BeCd2Hg3Te6 (P3m1)

BeCd2Hg3Te6 was modelled from MgCd2Hg3Te6 (P3m1; itself made from CdTe by substitution) by replacing Mg by Be.

Method
Our DFT code relaxed the cell in r2SCAN, with our DFT code's soft PAW datasets, plane waves to 500 eV, Gaussian smearing of 0.02 eV. That geometry also served for the hybrid HSE06 (our DFT code).

Computing times, on virtual CPUs of a shared AMD EPYC server
Method | k-points | One run
r2SCAN (our DFT code) | 7×7×1 | 73 s on 1 CPU
TASK (GPAW) | 7×7×1 | not given
HISS (our DFT code) | 4×4×1 | 67 s on 2 CPUs
HSE06 (our DFT code) | 4×4×1 | 60 s on 2 CPUs
One run is the wall time to compute the 12-atom cell from scratch, at fixed geometry with those k-points, plus any analysis of its bands, orbitals and charges, which differs between methods.

Spin-orbit coupling is left out of the properties listed below, though the crystal holds Hg and Te. For the thermal conductivity, force constants were fitted to randomly displaced supercells, with k-meshes of their own, for the phonons' Boltzmann equation with three-phonon, four-phonon and isotope scattering. The crystal is perfect, ordered and at its 0 K volume, and conduction and scattering by electrons are left out. With r2SCAN or PBEsol, half of about 90 measured crystals came within a fifth and nine in ten within a factor of 2, not counting the softest and most anharmonic, for which no value is given. Heat that tunnels between modes is added, by Wigner's formula. A random alloy can conduct several times less than an ordered one, and tens of times less if its masses differ widely. A learned potential lacks long-range dipole forces, and is typically 10 to 25% from DFT.

Structure
data_BeCd2Hg3Te6
_symmetry_space_group_name_H-M 'P3m1'
_symmetry_Int_Tables_number 156
_cell_length_a 4.538
_cell_length_b 4.538
_cell_length_c 22.366
_cell_angle_alpha 90
_cell_angle_beta 90
_cell_angle_gamma 120
loop_
_atom_site_label
_atom_site_fract_x
_atom_site_fract_y
_atom_site_fract_z
Be1 0.3333 0.6667 0.6682
Cd1 0.3333 0.6667 0.1672
Cd2 0.6667 0.3333 0.3396
Te1 0 0 0.1213
Te2 0.3333 0.6667 0.2933
Te3 0.6667 0.3333 0.4656
Te4 0 0 0.6394
Te5 0.3333 0.6667 0.7763
Te6 0.6667 0.3333 0.9484
Hg1 0 0 0.9951
Hg2 0 0 0.513
Hg3 0.6667 0.3333 0.8227

Properties
Property | Method and value
Band gap (eV) | r2SCAN gives 0.31, HSE06 gives 0.72
Formation energy (eV/atom) | r2SCAN gives −0.314
Volume per atom (Å³) | r2SCAN gives 33.25
Mean lattice thermal conductivity at 300 K (W/(m K)) | r2SCAN gives 0.75

In r2SCAN the valence edge is mainly Te p; the conduction edge is mainly Hg s and Te s. LDA in the program Quantum ESPRESSO disagrees on the band gap, giving 0.00 eV. PBEsol in our DFT code disagrees on the band gap, giving 0.00 eV.

Stability
At 0 K, r2SCAN finds no imaginary vibration at the zone centre.